Sr2CdP2 (Ibam)

This crystal was derived from Sr2ZnP2 (Ibam; itself made from Ba2ZnAs2 by substitution) by replacing Zn by Cd.

Structure relaxed by PBE in the program GPAW. Also run on that structure: the hybrid HSE06 (VASP) and mBJ (VASP). Relaxed separately: the machine-learned potential PET-OMat-S.

Computing times, on virtual CPUs of a shared server
Method | k-points | One run
PBE (GPAW) | 5×5×5 | 4.6 min on 6 CPUs
mBJ (VASP) | 5×5×5 | not given
HSE06 (VASP) | 3×3×3 | not given
PET-OMat-S | n/a | under 1 s on 1 CPU
One run is the wall time to compute the 10-atom cell from scratch, at fixed geometry with those k-points, plus any analysis of its bands, orbitals and charges, which differs between methods.

The formation energy's elemental references include orthorhombic P. A review of the runs doubts the harmonic-mean electron mass from PBE (CP2K), as the result may have an error that comes from the set-up or the analysis.

The crystal is orthorhombic (Ibam). Its primitive cell in fractional coordinates:
a, b, c = 7.783, 7.783, 7.783 Å; α, β, γ = 125.56°, 75.2°, 132.38°
P 0.3854 0.7656 0.151
P 0.6146 0.2344 0.849
P 0.1146 0.2656 0.3802
P 0.8854 0.7344 0.6198
Cd 0.75 0.25 0.5
Cd 0.25 0.75 0.5
Sr 0.1398 0.8318 0.9716
Sr 0.8602 0.1682 0.0284
Sr 0.3602 0.3318 0.692
Sr 0.6398 0.6682 0.308

Property | Method and value
Band gap (eV) | PBE gives 1.04, HSE06 gives 1.68, mBJ gives 1.73
Formation energy (eV/atom) | PBE gives −0.862, PET-OMat-S gives −0.845
Volume per atom (Å³) | PBE gives 27.59, PET-OMat-S gives 27.68
Bulk modulus (GPa) | PET-OMat-S gives 46
Harmonic-mean electron mass (m_e) | PBE gives 0.903, mBJ gives 1.182
Harmonic-mean hole mass (m_e) | PBE gives 0.39, mBJ gives 0.50

In PBE the gap is direct; the valence edge is mainly P p. Local-orbital PBE in the program CP2K disagrees on the harmonic-mean electron mass, giving 0.266 m_e.

A sample of this composition has been made, with a cell that fits Cmc21 (Balvanz et al., 2020).

At 0 K, PET-OMat-S finds no imaginary vibration in a supercell of 80 atoms.